Relaxed structures: SiC

Hydrostatic pressure was applied to SiC. The atoms and the lattice relaxed at each pressure.

SiC (F-43m), at 5 GPa, relaxed in SCAN (VASP):
{"group": "F-43m", "cell": {"a": 4.32}, "sites": [["C", "4a", 0, 0, 0], ["Si", "4c", 0.25, 0.25, 0.25]]}

SiC (F-43m), at 10 GPa, relaxed in SCAN (VASP):
{"group": "F-43m", "cell": {"a": 4.292}, "sites": [["C", "4a", 0, 0, 0], ["Si", "4c", 0.25, 0.25, 0.25]]}

SiC (F-43m), at 20 GPa, relaxed in PBEsol (Quantum ESPRESSO):
{"group": "F-43m", "cell": {"a": 4.245}, "sites": [["C", "4a", 0, 0, 0], ["Si", "4c", 0.25, 0.25, 0.25]]}

SiC (F-43m), at 20 GPa, relaxed in PBE (ABINIT):
{"group": "F-43m", "cell": {"a": 4.261}, "sites": [["C", "4a", 0, 0, 0], ["Si", "4c", 0.25, 0.25, 0.25]]}

SiC (F-43m), at 20 GPa, relaxed in SCAN (VASP):
{"group": "F-43m", "cell": {"a": 4.241}, "sites": [["C", "4a", 0, 0, 0], ["Si", "4c", 0.25, 0.25, 0.25]]}
